Relaxed structures: WSi2

A uniaxial stress strained WSi2 along [11-20]. Positive strain is tensile. The atoms and the rest of the lattice relaxed, so that the only stress is the imposed one.

WSi2 (P6222), -0.8% uniaxial strain along [11-20], relaxed in r2SCAN (our DFT code):
{"group": "C222", "cell": {"a": 4.543, "b": 7.938, "c": 6.625}, "sites": [["Si", "4h", 0, 0.1635, 0.5], ["Si", "8l", 0.2455, 0.0818, 0.1667], ["W", "2c", 0, 0.5, 0.5], ["W", "4k", 0.25, 0.25, 0.8333]]}

WSi2 (P6222), -0.8% uniaxial strain along [11-20], relaxed in PBEsol (our DFT code):
{"group": "C222", "cell": {"a": 4.539, "b": 7.932, "c": 6.619}, "sites": [["Si", "4h", 0, 0.1637, 0.5], ["Si", "8l", 0.2458, 0.0819, 0.1667], ["W", "2c", 0, 0.5, 0.5], ["W", "4k", 0.25, 0.25, 0.8333]]}

WSi2 (P6222), -0.8% uniaxial strain along [11-20], relaxed in N12 (VASP):
{"group": "C222", "cell": {"a": 4.56, "b": 7.97, "c": 6.625}, "sites": [["Si", "4h", 0, 0.1634, 0.5], ["Si", "8l", 0.2455, 0.0819, 0.1667], ["W", "2c", 0, 0.5, 0.5], ["W", "4k", 0.25, 0.25, 0.8333]]}

WSi2 (P6222), -0.8% uniaxial strain along [11-20], relaxed in SCAN (VASP):
{"group": "C222", "cell": {"a": 4.527, "b": 7.909, "c": 6.613}, "sites": [["Si", "4h", 0, 0.1634, 0.5], ["Si", "8l", 0.2453, 0.0818, 0.1667], ["W", "2c", 0, 0.5, 0.5], ["W", "4k", 0.25, 0.25, "5/6"]]}

WSi2 (P6222), +0.8% uniaxial strain along [11-20], relaxed in r2SCAN (our DFT code):
{"group": "C222", "cell": {"a": 4.616, "b": 7.928, "c": 6.592}, "sites": [["Si", "4h", 0, 0.1637, 0.5], ["Si", "8l", 0.2452, 0.0817, 0.1667], ["W", "2c", 0, 0.5, 0.5], ["W", "4k", 0.25, 0.25, 0.8334]]}

WSi2 (P6222), +0.8% uniaxial strain along [11-20], relaxed in PBEsol (our DFT code):
{"group": "C222", "cell": {"a": 4.613, "b": 7.921, "c": 6.586}, "sites": [["Si", "4h", 0, 0.1639, 0.5], ["Si", "8l", 0.2455, 0.0818, 0.1667], ["W", "2c", 0, 0.5, 0.5], ["W", "4k", 0.25, 0.25, 0.8333]]}

WSi2 (P6222), +0.8% uniaxial strain along [11-20], relaxed in N12 (VASP):
{"group": "C222", "cell": {"a": 4.634, "b": 7.955, "c": 6.587}, "sites": [["Si", "4h", 0, 0.1638, 0.5], ["Si", "8l", 0.2453, 0.0817, 0.1666], ["W", "2c", 0, 0.5, 0.5], ["W", "4k", 0.25, 0.25, 0.8334]]}

WSi2 (P6222), +0.8% uniaxial strain along [11-20], relaxed in SCAN (VASP):
{"group": "C222", "cell": {"a": 4.6, "b": 7.898, "c": 6.58}, "sites": [["Si", "4h", 0, 0.1636, 0.5], ["Si", "8l", 0.2451, 0.0816, 0.1667], ["W", "2c", 0, 0.5, 0.5], ["W", "4k", 0.25, 0.25, 0.8333]]}

WSi2 (P6222), +1.6% uniaxial strain along [11-20], relaxed in r2SCAN (our DFT code):
{"group": "C222", "cell": {"a": 4.653, "b": 7.924, "c": 6.576}, "sites": [["Si", "4h", 0, 0.1638, 0.5], ["Si", "8l", 0.2449, 0.0816, 0.1667], ["W", "2c", 0, 0.5, 0.5], ["W", "4k", 0.25, 0.25, 0.8334]]}

WSi2 (P6222), +1.6% uniaxial strain along [11-20], relaxed in PBEsol (our DFT code):
{"group": "C222", "cell": {"a": 4.649, "b": 7.917, "c": 6.57}, "sites": [["Si", "4h", 0, 0.164, 0.5], ["Si", "8l", 0.2454, 0.0818, 0.1667], ["W", "2c", 0, 0.5, 0.5], ["W", "4k", 0.25, 0.25, 0.8333]]}

WSi2 (P6222), +1.6% uniaxial strain along [11-20], relaxed in LDA (VASP):
{"group": "C222", "cell": {"a": 4.635, "b": 7.892, "c": 6.55}, "sites": [["Si", "4h", 0, 0.1641, 0.5], ["Si", "8l", 0.2455, 0.0818, 0.1667], ["W", "2c", 0, 0.5, 0.5], ["W", "4k", 0.25, 0.25, 0.8333]]}

WSi2 (P6222), +1.6% uniaxial strain along [11-20], relaxed in N12 (VASP):
{"group": "C222", "cell": {"a": 4.67, "b": 7.948, "c": 6.569}, "sites": [["Si", "4h", 0, 0.164, 0.5], ["Si", "8l", 0.2452, 0.0815, 0.1666], ["W", "2c", 0, 0.5, 0.5], ["W", "4k", 0.25, 0.25, 0.8334]]}

WSi2 (P6222), +1.6% uniaxial strain along [11-20], relaxed in SCAN (VASP):
{"group": "C222", "cell": {"a": 4.636, "b": 7.894, "c": 6.563}, "sites": [["Si", "4h", 0, 0.1638, 0.5], ["Si", "8l", 0.2449, 0.0815, 0.1667], ["W", "2c", 0, 0.5, 0.5], ["W", "4k", 0.25, 0.25, 0.8334]]}

WSi2 (P6222), +1.6% uniaxial strain along [11-20], other dimensions held, relaxed in r2SCAN (our DFT code):
{"group": "C222", "cell": {"a": 4.653, "b": 7.932, "c": 6.609}, "sites": [["Si", "4h", 0, 0.1639, 0.5], ["Si", "8l", 0.2451, 0.0817, 0.1667], ["W", "2c", 0, 0.5, 0.5], ["W", "4k", 0.25, 0.25, 0.8334]]}

WSi2 (P6222), +1.6% uniaxial strain along [11-20], other dimensions held, relaxed in PBEsol (our DFT code):
{"group": "C222", "cell": {"a": 4.649, "b": 7.926, "c": 6.603}, "sites": [["Si", "4h", 0, 0.1641, 0.5], ["Si", "8l", 0.2455, 0.0818, "1/6"], ["W", "2c", 0, 0.5, 0.5], ["W", "4k", 0.25, 0.25, 0.8333]]}

WSi2 (P6222), +1.6% uniaxial strain along [11-20], other dimensions held, relaxed in N12 (VASP):
{"group": "C222", "cell": {"a": 4.67, "b": 7.962, "c": 6.607}, "sites": [["Si", "4h", 0, 0.1641, 0.5], ["Si", "8l", 0.2453, 0.0816, 0.1666], ["W", "2c", 0, 0.5, 0.5], ["W", "4k", 0.25, 0.25, 0.8334]]}

WSi2 (P6222), +1.6% uniaxial strain along [11-20], other dimensions held, relaxed in SCAN (VASP):
{"group": "C222", "cell": {"a": 4.636, "b": 7.903, "c": 6.597}, "sites": [["Si", "4h", 0, 0.1638, 0.5], ["Si", "8l", 0.2451, 0.0816, "1/6"], ["W", "2c", 0, 0.5, 0.5], ["W", "4k", 0.25, 0.25, 0.8334]]}
